Relaxed structures: SiSn

In SiSn, one Si atom in 15 (site 2 of 3) was replaced by Mg, Al or Ga. All runs used one cell of 30 atoms, in which the atoms and the lattice relaxed.

SiSn (started in Imm2), relaxed in PBE+D3(BJ) (VASP):
{"group": "C2", "cell": {"a": 5.975, "b": 18.185, "c": 4.194, "beta": 134.57}, "sites": [["Si", "2a", 0, 0.2401, 0], ["Si", "2b", 0, 0.1719, 0.5], ["Si", "2b", 0, 0.5042, 0.5], ["Sn", "2a", 0, 0.5887, 0], ["Sn", "2a", 0, 0.9227, 0], ["Sn", "2b", 0, 0.8225, 0.5]]}

Mg substituting for Si (site 2 of 3) in SiSn (Imm2), 1 in 15, relaxed in r2SCAN (our DFT code):
30
Lattice="8.5491 4.2991 0 4.2475 -8.5444 0 6.3983 -2.1227 -9.0306" pbc="T T T"
Si 8.549 -4.301 -8.977
Si 17.066 -4.235 -8.966
Si 12.786 0.077 -8.977
Si 12.78 -8.544 -8.925
Si 12.803 -4.224 -8.925
Sn 14.942 0.038 -7.491
Sn 10.633 -8.578 -7.439
Sn 10.655 -4.315 -7.437
Sn 14.95 -4.19 -7.439
Sn 10.68 0.091 -7.437
Si 10.71 -6.434 -5.96
Si 14.873 -6.334 -5.96
Si 6.224 -2.161 -5.935
Si 15.111 -2.063 -5.935
Mg 10.667 -2.112 -5.733
Si 8.629 -6.395 -4.698
Si 12.791 -6.384 -4.696
Si 4.157 -2.128 -4.698
Si 8.223 -2.141 -4.677
Si 13.112 -2.083 -4.677
Sn 4.301 -4.267 -3.193
Sn 8.485 -4.256 -3.193
Sn 12.854 -4.223 -3.217
Sn 4.269 0.011 -3.205
Sn 8.481 -0.001 -3.217
Sn 10.682 -4.21 -1.466
Sn 10.653 -0.014 -1.466
Sn 2.165 -0.014 -1.38
Sn 6.374 0.036 -1.38
Sn 6.393 -4.261 -1.336

Mg substituting for Si (site 2 of 3) in SiSn (Imm2), 1 in 15, relaxed in PBEsol (our DFT code) (doubtful: it relaxed to a cell whose proportions differ from the given one's by over 8%):
30
Lattice="8.5269 4.2861 0 4.2298 -8.5055 0 6.3783 -2.1097 -8.9885" pbc="T T T"
Si 12.738 -8.508 -8.873
Si 8.527 -4.278 -8.94
Si 12.761 -4.19 -8.873
Si 17.013 -4.206 -8.926
Si 12.743 0.086 -8.94
Sn 14.898 0.047 -7.47
Sn 10.593 -8.536 -7.402
Sn 10.617 -4.268 -7.392
Sn 14.907 -4.162 -7.402
Sn 10.653 0.075 -7.392
Si 10.681 -6.395 -5.936
Si 14.819 -6.303 -5.936
Si 6.184 -2.153 -5.915
Si 15.086 -2.039 -5.915
Mg 10.635 -2.096 -5.652
Si 8.612 -6.359 -4.679
Si 12.75 -6.349 -4.679
Si 4.131 -2.12 -4.679
Si 8.178 -2.132 -4.662
Si 13.093 -2.061 -4.662
Sn 4.297 -4.245 -3.176
Sn 8.446 -4.234 -3.176
Sn 12.816 -4.194 -3.21
Sn 4.257 0.013 -3.198
Sn 8.454 0.001 -3.21
Sn 10.647 -4.183 -1.468
Sn 10.623 -0.01 -1.468
Sn 2.159 -0.012 -1.379
Sn 6.355 0.038 -1.379
Sn 6.372 -4.239 -1.311

Mg substituting for Si (site 2 of 3) in SiSn (Imm2), 1 in 15, relaxed in PBE+D3(BJ) (VASP):
30
Lattice="8.5411 4.303 0 4.2314 -8.5281 0 6.3862 -2.1126 -9.0252" pbc="T T T"
Si 8.538 -4.288 -8.978
Si 17.035 -4.21 -8.964
Si 12.76 0.094 -8.978
Si 12.756 -8.531 -8.903
Si 12.774 -4.192 -8.903
Sn 14.919 0.054 -7.501
Sn 10.603 -8.553 -7.43
Sn 10.625 -4.25 -7.407
Sn 14.926 -4.169 -7.43
Sn 10.673 0.056 -7.407
Si 10.691 -6.401 -5.96
Si 14.838 -6.321 -5.96
Si 6.188 -2.156 -5.937
Si 15.11 -2.038 -5.937
Mg 10.649 -2.097 -5.645
Si 8.623 -6.372 -4.702
Si 12.765 -6.361 -4.707
Si 4.134 -2.125 -4.702
Si 8.188 -2.138 -4.694
Si 13.11 -2.056 -4.694
Sn 4.306 -4.256 -3.19
Sn 8.451 -4.241 -3.19
Sn 12.832 -4.196 -3.234
Sn 4.263 0.016 -3.217
Sn 8.466 0.002 -3.234
Sn 10.66 -4.189 -1.477
Sn 10.638 -0.005 -1.477
Sn 2.16 -0.009 -1.386
Sn 6.365 0.041 -1.386
Sn 6.378 -4.249 -1.307
